Crystal record: CsRbAg6S4 (C2/m)

This crystal was modelled from RbAg3Te2 (P-3m1) by replacing 50% of the Rb by Cs in an ordered pattern, then replacing Te by S.

How was it computed?
Structure relaxed by HSE06 in our DFT code. Relaxed separately: r2SCAN (our DFT code) and the hybrid HISS+SOC (our DFT code).

Computing times, on virtual CPUs of a shared AMD EPYC server
Method | k-points | One run
HSE06 (our DFT code) | 3×3×3 | 78 s on 2 CPUs
r2SCAN (our DFT code) | 5×5×5 | 2.2 min on 1 CPU
LAK (VASP) | 5×5×5 | not given
mBEEF (VASP) | 5×5×5 | not given
HISS+SOC (our DFT code) | 3×3×3 | 3.3 min on 12 CPUs
One run is the wall time to compute the 12-atom cell from scratch, at fixed geometry with those k-points, plus any analysis of its bands, orbitals and charges, which differs between methods. Semilocal runs correct the energies, forces and stresses of HSE06 (our DFT code) and HISS+SOC (our DFT code) for a coarse k-mesh, and a single run's time leaves them out.

The formation energy's elemental references include the S8 molecule. HISS is a doubly range-separated hybrid on PBE, with exact exchange only at middle range. The HSE06 k-mesh is coarse, which can put its gap about 0.05 eV off.

Where are the atoms?
The crystal is monoclinic (C2/m). Its primitive cell in extended XYZ format, in Å:
12
Lattice="0 5.9773 0 -5.1833 -2.9886 6.3456 5.1606 2.9886 6.3384" pbc="T T T"
Cs 0 0 0
Rb -0.011 0 6.342
Ag -2.592 -1.494 3.173
Ag 2.58 1.494 3.169
Ag 0.003 2.989 9.541
Ag -0.025 2.989 3.143
Ag -2.592 1.494 3.173
Ag 2.58 4.483 3.169
S -3.415 0 4.835
S 1.684 2.989 4.798
S 3.392 5.977 7.849
S -1.706 2.989 7.886

What is known of its stability?
At 0 K, PBEsol in our DFT code finds no imaginary vibration at the zone centre, though the machine-learned potential MACE-MPA-0 finds a vibration that is very soft or unstable.

What does the calculation predict?
Property | HSE06 | r2SCAN | HISS+SOC
Band gap (eV) | 3.04 | 2.29 | 3.32
Formation energy (eV/atom) | −0.525 | −0.530 | n/a
Volume per atom (Å³) | 32.68 | 30.23 | 32.17
Bulk modulus (GPa) | 10 | 13 | n/a
Harmonic-mean electron mass (m_e) | n/a | 0.458 | 0.476

In HSE06 the gap is indirect. Local-orbital PBEsol+D3(BJ) in the program SIESTA has no result, as it relaxes the crystal to another structure.